Relaxed structures: Al5PBi2Sb2

Biaxial strain was applied to Al5PBi2Sb2 in the (0001) plane. Positive strain is tensile. Indices refer to the conventional cell of the ordered crystal (R3m). The atoms and the rest of the lattice relaxed, so that the only stress is the imposed one.

Al5PBi2Sb2 (R3m), relaxed in LDA (VASP):
{"group": "R3m", "cell": {"a": 4.291, "c": 52.696}, "sites": [["Al", "3a", 0, 0, 0.2036], ["Al", "3a", 0, 0, 0.3983], ["Al", "3a", 0, 0, 0.6045], ["Al", "3a", 0, 0, 0.7992], ["Al", "3a", 0, 0, 0.9938], ["Bi", "3a", 0, 0, 0.1519], ["Bi", "3a", 0, 0, 0.3467], ["P", "3a", 0, 0, 0.9491], ["Sb", "3a", 0, 0, 0.554], ["Sb", "3a", 0, 0, 0.7489]]}

Al5PBi2Sb2 (R3m), relaxed in GAM (VASP):
{"group": "R3m", "cell": {"a": 4.395, "c": 54.073}, "sites": [["Al", "3a", 0, 0, 0.0069], ["Al", "3a", 0, 0, 0.2009], ["Al", "3a", 0, 0, 0.3956], ["Al", "3a", 0, 0, 0.6015], ["Al", "3a", 0, 0, 0.796], ["Bi", "3a", 0, 0, 0.6535], ["Bi", "3a", 0, 0, 0.8481], ["P", "3a", 0, 0, 0.0506], ["Sb", "3a", 0, 0, 0.2511], ["Sb", "3a", 0, 0, 0.4458]]}

Al5PBi2Sb2 (R3m), relaxed in HISS (our DFT code):
{"group": "R3m", "cell": {"a": 4.294, "c": 52.746}, "sites": [["Al", "3a", 0, 0, 0.0056], ["Al", "3a", 0, 0, 0.2007], ["Al", "3a", 0, 0, 0.3959], ["Al", "3a", 0, 0, 0.6016], ["Al", "3a", 0, 0, 0.7968], ["Bi", "3a", 0, 0, 0.6532], ["Bi", "3a", 0, 0, 0.8484], ["P", "3a", 0, 0, 0.0505], ["Sb", "3a", 0, 0, 0.2511], ["Sb", "3a", 0, 0, 0.4463]]}

Al5PBi2Sb2 (R3m), -0.8% biaxial strain in the (0001) plane, relaxed in r2SCAN (our DFT code):
{"group": "R3m", "cell": {"a": 4.286, "c": 53.232}, "sites": [["Al", "3a", 0, 0, 0.2032], ["Al", "3a", 0, 0, 0.3982], ["Al", "3a", 0, 0, 0.6041], ["Al", "3a", 0, 0, 0.7992], ["Al", "3a", 0, 0, 0.9941], ["Bi", "3a", 0, 0, 0.1518], ["Bi", "3a", 0, 0, 0.3469], ["P", "3a", 0, 0, 0.9495], ["Sb", "3a", 0, 0, 0.554], ["Sb", "3a", 0, 0, 0.749]]}

Al5PBi2Sb2 (R3m), -0.8% biaxial strain in the (0001) plane, relaxed in PBEsol (our DFT code):
{"group": "R3m", "cell": {"a": 4.273, "c": 53.124}, "sites": [["Al", "3a", 0, 0, 0.2034], ["Al", "3a", 0, 0, 0.3982], ["Al", "3a", 0, 0, 0.6044], ["Al", "3a", 0, 0, 0.7991], ["Al", "3a", 0, 0, 0.9938], ["Bi", "3a", 0, 0, 0.152], ["Bi", "3a", 0, 0, 0.3468], ["P", "3a", 0, 0, 0.9492], ["Sb", "3a", 0, 0, 0.5542], ["Sb", "3a", 0, 0, 0.749]]}

Al5PBi2Sb2 (R3m), -0.8% biaxial strain in the (0001) plane, relaxed in LDA (VASP):
{"group": "R3m", "cell": {"a": 4.257, "c": 52.935}, "sites": [["Al", "3a", 0, 0, 0.0063], ["Al", "3a", 0, 0, 0.2009], ["Al", "3a", 0, 0, 0.3956], ["Al", "3a", 0, 0, 0.6018], ["Al", "3a", 0, 0, 0.7965], ["Bi", "3a", 0, 0, 0.6532], ["Bi", "3a", 0, 0, 0.848], ["P", "3a", 0, 0, 0.0509], ["Sb", "3a", 0, 0, 0.251], ["Sb", "3a", 0, 0, 0.4458]]}

Al5PBi2Sb2 (R3m), -0.8% biaxial strain in the (0001) plane, relaxed in HISS (our DFT code):
{"group": "R3m", "cell": {"a": 4.259, "c": 52.956}, "sites": [["Al", "3a", 0, 0, 0.2031], ["Al", "3a", 0, 0, 0.3982], ["Al", "3a", 0, 0, 0.6041], ["Al", "3a", 0, 0, 0.7992], ["Al", "3a", 0, 0, 0.9942], ["Bi", "3a", 0, 0, 0.1517], ["Bi", "3a", 0, 0, 0.3469], ["P", "3a", 0, 0, 0.9495], ["Sb", "3a", 0, 0, 0.5539], ["Sb", "3a", 0, 0, 0.7491]]}

Al5PBi2Sb2 (R3m), +0.8% biaxial strain in the (0001) plane, relaxed in r2SCAN (our DFT code):
{"group": "R3m", "cell": {"a": 4.355, "c": 52.81}, "sites": [["Al", "3a", 0, 0, 0.2034], ["Al", "3a", 0, 0, 0.3985], ["Al", "3a", 0, 0, 0.6042], ["Al", "3a", 0, 0, 0.7994], ["Al", "3a", 0, 0, 0.9944], ["Bi", "3a", 0, 0, 0.1515], ["Bi", "3a", 0, 0, 0.3467], ["P", "3a", 0, 0, 0.9494], ["Sb", "3a", 0, 0, 0.5536], ["Sb", "3a", 0, 0, 0.7488]]}

Al5PBi2Sb2 (R3m), +0.8% biaxial strain in the (0001) plane, relaxed in PBEsol (our DFT code):
{"group": "R3m", "cell": {"a": 4.342, "c": 52.653}, "sites": [["Al", "3a", 0, 0, 0.2036], ["Al", "3a", 0, 0, 0.3985], ["Al", "3a", 0, 0, 0.6045], ["Al", "3a", 0, 0, 0.7994], ["Al", "3a", 0, 0, 0.9941], ["Bi", "3a", 0, 0, 0.1516], ["Bi", "3a", 0, 0, 0.3466], ["P", "3a", 0, 0, 0.9491], ["Sb", "3a", 0, 0, 0.5538], ["Sb", "3a", 0, 0, 0.7488]]}

Al5PBi2Sb2 (R3m), +0.8% biaxial strain in the (0001) plane, relaxed in LDA (VASP):
{"group": "R3m", "cell": {"a": 4.325, "c": 52.46}, "sites": [["Al", "3a", 0, 0, 0.2037], ["Al", "3a", 0, 0, 0.3985], ["Al", "3a", 0, 0, 0.6045], ["Al", "3a", 0, 0, 0.7993], ["Al", "3a", 0, 0, 0.994], ["Bi", "3a", 0, 0, 0.1517], ["Bi", "3a", 0, 0, 0.3466], ["P", "3a", 0, 0, 0.949], ["Sb", "3a", 0, 0, 0.5539], ["Sb", "3a", 0, 0, 0.7488]]}

Al5PBi2Sb2 (R3m), +0.8% biaxial strain in the (0001) plane, relaxed in HISS (our DFT code):
{"group": "R3m", "cell": {"a": 4.328, "c": 52.54}, "sites": [["Al", "3a", 0, 0, 0.2033], ["Al", "3a", 0, 0, 0.3985], ["Al", "3a", 0, 0, 0.6042], ["Al", "3a", 0, 0, 0.7994], ["Al", "3a", 0, 0, 0.9945], ["Bi", "3a", 0, 0, 0.1515], ["Bi", "3a", 0, 0, 0.3467], ["P", "3a", 0, 0, 0.9495], ["Sb", "3a", 0, 0, 0.5536], ["Sb", "3a", 0, 0, 0.7488]]}

Al5PBi2Sb2 (R3m), +1.6% biaxial strain in the (0001) plane, relaxed in r2SCAN (our DFT code):
{"group": "R3m", "cell": {"a": 4.389, "c": 52.607}, "sites": [["Al", "3a", 0, 0, 0.2035], ["Al", "3a", 0, 0, 0.3986], ["Al", "3a", 0, 0, 0.6043], ["Al", "3a", 0, 0, 0.7995], ["Al", "3a", 0, 0, 0.9945], ["Bi", "3a", 0, 0, 0.1513], ["Bi", "3a", 0, 0, 0.3465], ["P", "3a", 0, 0, 0.9494], ["Sb", "3a", 0, 0, 0.5535], ["Sb", "3a", 0, 0, 0.7487]]}

Al5PBi2Sb2 (R3m), +1.6% biaxial strain in the (0001) plane, relaxed in PBEsol (our DFT code):
{"group": "R3m", "cell": {"a": 4.376, "c": 52.424}, "sites": [["Al", "3a", 0, 0, 0.2037], ["Al", "3a", 0, 0, 0.3986], ["Al", "3a", 0, 0, 0.6046], ["Al", "3a", 0, 0, 0.7995], ["Al", "3a", 0, 0, 0.9943], ["Bi", "3a", 0, 0, 0.1515], ["Bi", "3a", 0, 0, 0.3465], ["P", "3a", 0, 0, 0.949], ["Sb", "3a", 0, 0, 0.5537], ["Sb", "3a", 0, 0, 0.7487]]}

Al5PBi2Sb2 (R3m), +1.6% biaxial strain in the (0001) plane, relaxed in LDA (VASP):
{"group": "R3m", "cell": {"a": 4.359, "c": 52.228}, "sites": [["Al", "3a", 0, 0, 0.0059], ["Al", "3a", 0, 0, 0.2005], ["Al", "3a", 0, 0, 0.3954], ["Al", "3a", 0, 0, 0.6014], ["Al", "3a", 0, 0, 0.7962], ["Bi", "3a", 0, 0, 0.6536], ["Bi", "3a", 0, 0, 0.8485], ["P", "3a", 0, 0, 0.051], ["Sb", "3a", 0, 0, 0.2513], ["Sb", "3a", 0, 0, 0.4463]]}

Al5PBi2Sb2 (R3m), +1.6% biaxial strain in the (0001) plane, relaxed in GAM (VASP):
{"group": "R3m", "cell": {"a": 4.465, "c": 53.708}, "sites": [["Al", "3a", 0, 0, 0.0066], ["Al", "3a", 0, 0, 0.2008], ["Al", "3a", 0, 0, 0.3955], ["Al", "3a", 0, 0, 0.6013], ["Al", "3a", 0, 0, 0.7959], ["Bi", "3a", 0, 0, 0.6536], ["Bi", "3a", 0, 0, 0.8484], ["P", "3a", 0, 0, 0.0506], ["Sb", "3a", 0, 0, 0.2513], ["Sb", "3a", 0, 0, 0.4461]]}

Al5PBi2Sb2 (R3m), +1.6% biaxial strain in the (0001) plane, relaxed in HISS (our DFT code):
{"group": "R3m", "cell": {"a": 4.362, "c": 52.341}, "sites": [["Al", "3a", 0, 0, 0.2034], ["Al", "3a", 0, 0, 0.3986], ["Al", "3a", 0, 0, 0.6042], ["Al", "3a", 0, 0, 0.7996], ["Al", "3a", 0, 0, 0.9947], ["Bi", "3a", 0, 0, 0.1513], ["Bi", "3a", 0, 0, 0.3466], ["P", "3a", 0, 0, 0.9495], ["Sb", "3a", 0, 0, 0.5534], ["Sb", "3a", 0, 0, 0.7487]]}

Al5PBi2Sb2 (R3m), +1.6% biaxial strain in the (0001) plane, other dimensions held, relaxed in r2SCAN (our DFT code):
{"group": "R3m", "cell": {"a": 4.389, "c": 53.02}, "sites": [["Al", "3a", 0, 0, 0.2034], ["Al", "3a", 0, 0, 0.3986], ["Al", "3a", 0, 0, 0.6042], ["Al", "3a", 0, 0, 0.7995], ["Al", "3a", 0, 0, 0.9945], ["Bi", "3a", 0, 0, 0.1514], ["Bi", "3a", 0, 0, 0.3466], ["P", "3a", 0, 0, 0.9495], ["Sb", "3a", 0, 0, 0.5536], ["Sb", "3a", 0, 0, 0.7488]]}

Al5PBi2Sb2 (R3m), +1.6% biaxial strain in the (0001) plane, other dimensions held, relaxed in PBEsol (our DFT code):
{"group": "R3m", "cell": {"a": 4.376, "c": 52.887}, "sites": [["Al", "3a", 0, 0, 0.2036], ["Al", "3a", 0, 0, 0.3985], ["Al", "3a", 0, 0, 0.6045], ["Al", "3a", 0, 0, 0.7994], ["Al", "3a", 0, 0, 0.9942], ["Bi", "3a", 0, 0, 0.1516], ["Bi", "3a", 0, 0, 0.3465], ["P", "3a", 0, 0, 0.9492], ["Sb", "3a", 0, 0, 0.5537], ["Sb", "3a", 0, 0, 0.7488]]}

Al5PBi2Sb2 (R3m), +1.6% biaxial strain in the (0001) plane, other dimensions held, relaxed in LDA (VASP):
{"group": "R3m", "cell": {"a": 4.359, "c": 52.695}, "sites": [["Al", "3a", 0, 0, 0.006], ["Al", "3a", 0, 0, 0.2006], ["Al", "3a", 0, 0, 0.3955], ["Al", "3a", 0, 0, 0.6015], ["Al", "3a", 0, 0, 0.7963], ["Bi", "3a", 0, 0, 0.6535], ["Bi", "3a", 0, 0, 0.8484], ["P", "3a", 0, 0, 0.0509], ["Sb", "3a", 0, 0, 0.2512], ["Sb", "3a", 0, 0, 0.4462]]}

Al5PBi2Sb2 (R3m), +1.6% biaxial strain in the (0001) plane, other dimensions held, relaxed in HISS (our DFT code):
{"group": "R3m", "cell": {"a": 4.362, "c": 52.746}, "sites": [["Al", "3a", 0, 0, 0.2033], ["Al", "3a", 0, 0, 0.3985], ["Al", "3a", 0, 0, 0.6042], ["Al", "3a", 0, 0, 0.7995], ["Al", "3a", 0, 0, 0.9946], ["Bi", "3a", 0, 0, 0.1514], ["Bi", "3a", 0, 0, 0.3466], ["P", "3a", 0, 0, 0.9496], ["Sb", "3a", 0, 0, 0.5535], ["Sb", "3a", 0, 0, 0.7488]]}
